Relaxed structures: Sc2Ni3Zn

In Sc2Ni3Zn, one Sc atom in 12 was replaced by Mg or Ti. All runs used one cell of 36 atoms, in which the atoms and the lattice relaxed.

Mg substituting for Sc in Sc2Ni3Zn (P63/mmc), 1 in 12, relaxed in r2SCAN:
{"group": "R3", "cell": {"a": 8.642, "c": 23.369}, "sites": [["Mg", "3a", 0, 0, 0.0201], ["Ni", "9b", 0.0003, 0.4967, 0.0833], ["Ni", "9b", 0.0008, 0.8376, 0.5835], ["Ni", "9b", 0.0013, 0.4973, 0.4172], ["Ni", "9b", 0.162, 0.1618, 0.916], ["Ni", "9b", 0.1629, 0.1623, 0.25], ["Ni", "9b", 0.1645, 0.3349, 0.0838], ["Sc", "3a", 0, 0, 0.1433], ["Sc", "3a", 0, 0, 0.3521], ["Sc", "3a", 0, 0, 0.4784], ["Sc", "3a", 0, 0, 0.6858], ["Sc", "3a", 0, 0, 0.8117], ["Sc", "9b", 0.0004, 0.3344, 0.8544], ["Sc", "9b", 0.0068, 0.3401, 0.6475], ["Zn", "9b", 0.0002, 0.6667, 0.3332], ["Zn", "9b", 0.0007, 0.667, 0.5005]]}

Mg substituting for Sc in Sc2Ni3Zn (P63/mmc), 1 in 12, relaxed in PBEsol:
{"group": "R3", "cell": {"a": 8.584, "c": 23.275}, "sites": [["Mg", "3a", 0, 0, 0.6869], ["Ni", "9b", 0.0003, 0.4965, 0.75], ["Ni", "9b", 0.0006, 0.8376, 0.2501], ["Ni", "9b", 0.0014, 0.4971, 0.0839], ["Ni", "9b", 0.1621, 0.162, 0.5826], ["Ni", "9b", 0.1628, 0.1623, 0.9167], ["Ni", "9b", 0.1643, 0.335, 0.7505], ["Sc", "3a", 0, 0, 0.0191], ["Sc", "3a", 0, 0, 0.145], ["Sc", "3a", 0, 0, 0.3528], ["Sc", "3a", 0, 0, 0.4783], ["Sc", "3a", 0, 0, 0.8101], ["Sc", "9b", 0.0003, 0.3343, 0.5211], ["Sc", "9b", 0.0063, 0.3395, 0.3139], ["Zn", "9b", 0.0003, 0.6668, 0], ["Zn", "9b", 0.0006, 0.6669, 0.1671]]}

Ti substituting for Sc in Sc2Ni3Zn (P63/mmc), 1 in 12, relaxed in r2SCAN:
{"group": "R3", "cell": {"a": 8.626, "c": 23.372}, "sites": [["Ni", "9b", 0, 0.8376, 0.25], ["Ni", "9b", 0.0002, 0.837, 0.5837], ["Ni", "9b", 0.0026, 0.4978, 0.7499], ["Ni", "9b", 0.1631, 0.163, 0.9181], ["Ni", "9b", 0.1632, 0.3335, 0.4167], ["Ni", "9b", 0.1644, 0.3359, 0.7497], ["Sc", "3a", 0, 0, 0.1396], ["Sc", "3a", 0, 0, 0.3546], ["Sc", "3a", 0, 0, 0.4803], ["Sc", "3a", 0, 0, 0.6878], ["Sc", "3a", 0, 0, 0.8138], ["Sc", "9b", 0.0014, 0.3345, 0.6475], ["Sc", "9b", 0.0028, 0.3356, 0.8543], ["Ti", "3a", 0, 0, 0.0128], ["Zn", "9b", 0.0008, 0.6686, 0.0003], ["Zn", "9b", 0.0009, 0.667, 0.5002]]}

Ti substituting for Sc in Sc2Ni3Zn (P63/mmc), 1 in 12, relaxed in PBEsol:
{"group": "R3", "cell": {"a": 8.568, "c": 23.271}, "sites": [["Ni", "9b", 0.0004, 0.8371, 0.5836], ["Ni", "9b", 0.0026, 0.4977, 0.75], ["Ni", "9b", 0.1626, 0.1624, 0.25], ["Ni", "9b", 0.1629, 0.1627, 0.918], ["Ni", "9b", 0.163, 0.3335, 0.4167], ["Ni", "9b", 0.1643, 0.3359, 0.7497], ["Sc", "3a", 0, 0, 0.1404], ["Sc", "3a", 0, 0, 0.3545], ["Sc", "3a", 0, 0, 0.4801], ["Sc", "3a", 0, 0, 0.6877], ["Sc", "3a", 0, 0, 0.8135], ["Sc", "9b", 0.0016, 0.3348, 0.6472], ["Sc", "9b", 0.0025, 0.3353, 0.8543], ["Ti", "3a", 0, 0, 0.0139], ["Zn", "9b", 0.0007, 0.6685, 0.0003], ["Zn", "9b", 0.001, 0.6671, 0.5002]]}
